Crystal record: V4MnSb2 (I4/mcm)

The starting structure is that of Ti4FeBi2 (I4/m), with Ti replaced by V, Fe replaced by Mn, and Bi replaced by Sb.

Method
VASP relaxed the atoms and the lattice in PBE, with PBE PAW potentials (V_pv, Mn_pv, Sb), a 520 eV cutoff, Gaussian smearing of 0.1 eV and 6×6×6 k-points along the computed cell's own vectors. The spins are collinear and spin–orbit coupling is left out, so no moment has an orbital part. An atom's moment is the part within a sphere round it, so the atoms' moments needn't add up to the cell's. In a test, a search of spin orders like the one below ended with antiparallel spins for three in four known antiferromagnets, and with parallel ones for seven in eight ferromagnets.

Computing times, on virtual CPUs of a shared server
Method | k-points | Work | Runs | Total CPU time
PBE (VASP) | 6×6×6 | 1 cell of 14 atoms, relaxed | 5 | 13 h
A total includes any relaxation, mostly from another method's geometry, and further runs for band edges, spin states, other properties or references, whose cells and meshes can differ.

The PBE formation energy is against the pure elements, each relaxed by the same method, and has no fitted corrections. In a test on known compounds, such values lay typically 0.05 eV per atom from measured enthalpies, and over 0.18 in one case of ten. It doesn't show whether the crystal is stable against other compounds.

Structure
The crystal is tetragonal, I4/mcm (No. 140), with a = 10.057 Å, c = 4.566 Å. These and the sites are of the conventional cell, and the computed one has 14 atoms.

Element | Site | Position | Spin moment in PBE (μB)
V | 16k | 0.2014, 0.0809, 0 | 0.00
Mn | 4a | 0, 0, 1/4 | 0.00
Sb | 8h | 0.1438, 0.3562, 0 | 0.00

Results
Net spin moment of the 14-atom cell: PBE gives 0.00 μB
Formation energy: PBE gives −0.085 eV/atom
Volume: PBE gives 16.50 Å³ per atom

In PBE the state given has no atom with a moment of 0.1 μB or more, and no gap or one of under 0.1 eV. Its spins started with sizes of 2.5 μB on V and 4 μB on Mn. The crystal was first relaxed from a start with parallel spins, and two other patterns of signs were then tried at that geometry. The first state is the one given. The nearest other had antiparallel spins that cancel, and lay within 1 meV per atom of Mn or V of it, above or below. So small a difference leaves the true order open. The relaxation kept the symmetry of the atoms and their starting spins. Any distortions of under 0.02 Å were then averaged out. The crystal started in the space group I4/m and ended in I4/mcm.